Relaxed structures: Co8Fe4AlSi3

Biaxial strain was applied to Co8Fe4AlSi3 in the (001) plane. Positive strain is tensile. The atoms and the rest of the lattice relaxed, so that the only stress is the imposed one.

Co8Fe4AlSi3 (Pm-3m), spin-polarized, relaxed in PBEsol (VASP):
{"group": "Pm-3m", "cell": {"a": 5.566}, "sites": [["Al", "1b", 0.5, 0.5, 0.5], ["Co", "8g", 0.2467, 0.2467, 0.2467], ["Fe", "1a", 0, 0, 0], ["Fe", "3c", 0, 0.5, 0.5], ["Si", "3d", 0, 0, 0.5]]}

Co8Fe4AlSi3 (Pm-3m), -3% biaxial strain in the (001) plane, spin-polarized, relaxed in PBEsol (VASP):
{"group": "P4/mmm", "cell": {"a": 5.399, "c": 5.842}, "sites": [["Al", "1d", 0.5, 0.5, 0.5], ["Co", "8r", 0.247, 0.247, 0.2442], ["Fe", "1a", 0, 0, 0], ["Fe", "1c", 0.5, 0.5, 0], ["Fe", "2e", 0, 0.5, 0.5], ["Si", "1b", 0, 0, 0.5], ["Si", "2f", 0, 0.5, 0]]}

Co8Fe4AlSi3 (Pm-3m), -1.5% biaxial strain in the (001) plane, spin-polarized, relaxed in PBEsol (VASP):
{"group": "P4/mmm", "cell": {"a": 5.482, "c": 5.69}, "sites": [["Al", "1d", 0.5, 0.5, 0.5], ["Co", "8r", 0.247, 0.247, 0.2458], ["Fe", "1a", 0, 0, 0], ["Fe", "1c", 0.5, 0.5, 0], ["Fe", "2e", 0, 0.5, 0.5], ["Si", "1b", 0, 0, 0.5], ["Si", "2f", 0, 0.5, 0]]}

Co8Fe4AlSi3 (Pm-3m), +1.5% biaxial strain in the (001) plane, spin-polarized, relaxed in PBEsol (VASP):
{"group": "P4/mmm", "cell": {"a": 5.649, "c": 5.473}, "sites": [["Al", "1d", 0.5, 0.5, 0.5], ["Co", "8r", 0.2464, 0.2464, 0.247], ["Fe", "1a", 0, 0, 0], ["Fe", "1c", 0.5, 0.5, 0], ["Fe", "2e", 0, 0.5, 0.5], ["Si", "1b", 0, 0, 0.5], ["Si", "2f", 0, 0.5, 0]]}

Co8Fe4AlSi3 (Pm-3m), +3% biaxial strain in the (001) plane, spin-polarized, relaxed in PBEsol (VASP):
{"group": "P4/mmm", "cell": {"a": 5.733, "c": 5.387}, "sites": [["Al", "1d", 0.5, 0.5, 0.5], ["Co", "8r", 0.2457, 0.2457, 0.2472], ["Fe", "1a", 0, 0, 0], ["Fe", "1c", 0.5, 0.5, 0], ["Fe", "2e", 0, 0.5, 0.5], ["Si", "1b", 0, 0, 0.5], ["Si", "2f", 0, 0.5, 0]]}

Co8Fe4AlSi3 (Pm-3m), +3% biaxial strain in the (001) plane, other dimensions held, spin-polarized, relaxed in PBEsol (VASP):
{"group": "P4/mmm", "cell": {"a": 5.733, "c": 5.566}, "sites": [["Al", "1d", 0.5, 0.5, 0.5], ["Co", "8r", 0.2461, 0.2461, 0.2467], ["Fe", "1a", 0, 0, 0], ["Fe", "1c", 0.5, 0.5, 0], ["Fe", "2e", 0, 0.5, 0.5], ["Si", "1b", 0, 0, 0.5], ["Si", "2f", 0, 0.5, 0]]}
